Relaxed structures: Hf2TaNb3N6

In Hf2TaNb3N6, every Nb atom was replaced by Ti, V or Zr. Each began in the structure of Hf2TaNb3N6, and the atoms and the lattice relaxed within its symmetry.

Hf2TaNb3N6 (R32), relaxed in PBEsol:
{"group": "R32", "cell": {"a": 5.198, "c": 16.521}, "sites": [["Hf", "6c", 0, 0, 0.3334], ["N", "18f", 0.0001, 0.6713, 0.915], ["Nb", "9e", 0, 0.333, 0.5], ["Ta", "3a", 0, 0, 0]]}

Hf2TaNb3N6 (R32), relaxed in r2SCAN+SOC:
{"group": "R32", "cell": {"a": 5.22, "c": 16.678}, "sites": [["Hf", "6c", 0, 0, 0.3334], ["N", "18f", 0.0001, 0.6709, 0.9151], ["Nb", "9e", 0, 0.3333, 0.5], ["Ta", "3a", 0, 0, 0]]}

Hf2TaTi3N6 (R32), relaxed in PBEsol:
{"group": "R32", "cell": {"a": 5.2, "c": 15.714}, "sites": [["Hf", "6c", 0, 0, 0.3333], ["N", "18f", 0, 0.6727, 0.9138], ["Ta", "3a", 0, 0, 0], ["Ti", "9e", 0, 0.3329, 0.5]]}

Hf2TaTi3N6 (R32), relaxed in r2SCAN+SOC:
{"group": "R32", "cell": {"a": 5.225, "c": 15.836}, "sites": [["Hf", "6c", 0, 0, 0.3334], ["N", "18f", 0, 0.6725, 0.914], ["Ta", "3a", 0, 0, 0], ["Ti", "9e", 0, 0.3334, 0.5]]}

Hf2TaV3N6 (R32), relaxed in PBEsol:
{"group": "R32", "cell": {"a": 5.043, "c": 15.923}, "sites": [["Hf", "6c", 0, 0, 0.3333], ["N", "18f", 0.0001, 0.6725, 0.0893], ["Ta", "3a", 0, 0, 0], ["V", "9e", 0, 0.3332, 0.5]]}

Hf2TaV3N6 (R32), relaxed in r2SCAN+SOC:
{"group": "R32", "cell": {"a": 5.067, "c": 16.054}, "sites": [["Hf", "6c", 0, 0, 0.3333], ["N", "18f", 0.0001, 0.6721, 0.089], ["Ta", "3a", 0, 0, 0], ["V", "9e", 0, 0.3334, 0.5]]}

Hf2TaZr3N6 (R32), relaxed in PBEsol:
{"group": "R32", "cell": {"a": 5.398, "c": 16.261}, "sites": [["Hf", "6c", 0, 0, 0.3333], ["N", "18f", 0, 0.672, 0.0815], ["Ta", "3a", 0, 0, 0], ["Zr", "9e", 0, 0.333, 0.5]]}

Hf2TaZr3N6 (R32), relaxed in r2SCAN+SOC:
{"group": "R32", "cell": {"a": 5.427, "c": 16.391}, "sites": [["Hf", "6c", 0, 0, 0.3334], ["N", "18f", 0.0001, 0.6718, 0.0813], ["Ta", "3a", 0, 0, 0], ["Zr", "9e", 0, 0.3334, 0.5]]}

Hf2TaV3N6 (R32), held on the lattice of Hf2TaNb3N6, relaxed in r2SCAN:
{"group": "R32", "cell": {"a": 5.221, "c": 16.681}, "sites": [["Hf", "6c", 0, 0, 0.3334], ["N", "18f", 0.0001, 0.673, 0.0884], ["Ta", "3a", 0, 0, 0], ["V", "9e", 0, 0.3342, 0.5]]}

Hf2TaV3N6 (R32), held on the lattice of Hf2TaNb3N6, relaxed in PBEsol:
{"group": "R32", "cell": {"a": 5.198, "c": 16.521}, "sites": [["Hf", "6c", 0, 0, 0.3332], ["N", "18f", 0.0002, 0.6737, 0.0886], ["Ta", "3a", 0, 0, 0], ["V", "9e", 0, 0.334, 0.5]]}

Hf2TaV3N6 (R32), held on the lattice of Hf2TaNb3N6, relaxed in r2SCAN+SOC:
{"group": "R32", "cell": {"a": 5.22, "c": 16.677}, "sites": [["Hf", "6c", 0, 0, 0.3334], ["N", "18f", 0.0001, 0.673, 0.0884], ["Ta", "3a", 0, 0, 0], ["V", "9e", 0, 0.3342, 0.5]]}
